Relaxed structures: KGdTe4

In KGdTe4, every Gd atom was replaced by Sc, La, Er or Lu. Each began in the structure of KGdTe4, and the atoms and the lattice relaxed within its symmetry.

KGdTe4 (P4/nbm), spin-polarized, relaxed in PBEsol (VASP):
{"group": "P4/nbm", "origin": 2, "cell": {"a": 6.746, "c": 8.772}, "sites": [["Gd", "2b", 0.25, 0.25, 0.5], ["K", "2a", 0.25, 0.25, 0], ["Te", "8m", 0.1026, 0.6026, 0.711]]}

KGdTe4 (P4/nbm), spin-polarized, relaxed in LDA+U (our DFT code):
{"group": "P4/nbm", "origin": 2, "cell": {"a": 6.692, "c": 8.521}, "sites": [["Gd", "2b", 0.25, 0.25, 0.5], ["K", "2a", 0.25, 0.25, 0], ["Te", "8m", 0.1022, 0.6022, 0.715]]}

KGdTe4 (P4/nbm), spin-polarized, relaxed in r2SCAN (our DFT code):
{"group": "P4/nbm", "origin": 2, "cell": {"a": 6.892, "c": 8.792}, "sites": [["Gd", "2b", 0.25, 0.25, 0.5], ["K", "2a", 0.25, 0.25, 0], ["Te", "8m", 0.1063, 0.6063, 0.7116]]}

KScTe4 (P4/nbm), relaxed in LDA+U (our DFT code):
{"group": "P4/nbm", "origin": 2, "cell": {"a": 6.514, "c": 8.407}, "sites": [["K", "2a", 0.25, 0.25, 0], ["Sc", "2b", 0.25, 0.25, 0.5], ["Te", "8m", 0.0974, 0.5974, 0.7023]]}

KScTe4 (P4/nbm), relaxed in r2SCAN (our DFT code):
{"group": "P4/nbm", "origin": 2, "cell": {"a": 6.702, "c": 8.676}, "sites": [["K", "2a", 0.25, 0.25, 0], ["Sc", "2b", 0.25, 0.25, 0.5], ["Te", "8m", 0.1016, 0.6016, 0.7004]]}

KLaTe4 (P4/nbm), relaxed in LDA+U (our DFT code):
{"group": "P4/nbm", "origin": 2, "cell": {"a": 6.806, "c": 8.649}, "sites": [["K", "2a", 0.25, 0.25, 0], ["La", "2b", 0.25, 0.25, 0.5], ["Te", "8m", 0.1051, 0.6051, 0.7244]]}

KLaTe4 (P4/nbm), relaxed in r2SCAN (our DFT code):
{"group": "P4/nbm", "origin": 2, "cell": {"a": 7.024, "c": 8.913}, "sites": [["K", "2a", 0.25, 0.25, 0], ["La", "2b", 0.25, 0.25, 0.5], ["Te", "8m", 0.1094, 0.6094, 0.7201]]}

KLuTe4 (P4/nbm), relaxed in LDA+U (our DFT code):
{"group": "P4/nbm", "origin": 2, "cell": {"a": 6.607, "c": 8.454}, "sites": [["K", "2a", 0.25, 0.25, 0], ["Lu", "2b", 0.25, 0.25, 0.5], ["Te", "8m", 0.0998, 0.5998, 0.7084]]}

KLuTe4 (P4/nbm), relaxed in r2SCAN (our DFT code):
{"group": "P4/nbm", "origin": 2, "cell": {"a": 6.802, "c": 8.724}, "sites": [["K", "2a", 0.25, 0.25, 0], ["Lu", "2b", 0.25, 0.25, 0.5], ["Te", "8m", 0.1041, 0.6041, 0.7058]]}

KScTe4 (P4/nbm), held on the lattice of KGdTe4, relaxed in PBEsol (VASP):
{"group": "P4/nbm", "origin": 2, "cell": {"a": 6.746, "c": 8.773}, "sites": [["K", "2a", 0.25, 0.25, 0], ["Sc", "2b", 0.25, 0.25, 0.5], ["Te", "8m", 0.1008, 0.6008, 0.6941]]}

KScTe4 (P4/nbm), held on the lattice of KGdTe4, relaxed in LDA+U (our DFT code):
{"group": "P4/nbm", "origin": 2, "cell": {"a": 6.692, "c": 8.521}, "sites": [["K", "2a", 0.25, 0.25, 0], ["Sc", "2b", 0.25, 0.25, 0.5], ["Te", "8m", 0.1004, 0.6004, 0.6978]]}

KScTe4 (P4/nbm), held on the lattice of KGdTe4, relaxed in r2SCAN (our DFT code):
{"group": "P4/nbm", "origin": 2, "cell": {"a": 6.892, "c": 8.794}, "sites": [["K", "2a", 0.25, 0.25, 0], ["Sc", "2b", 0.25, 0.25, 0.5], ["Te", "8m", 0.1046, 0.6046, 0.6966]]}
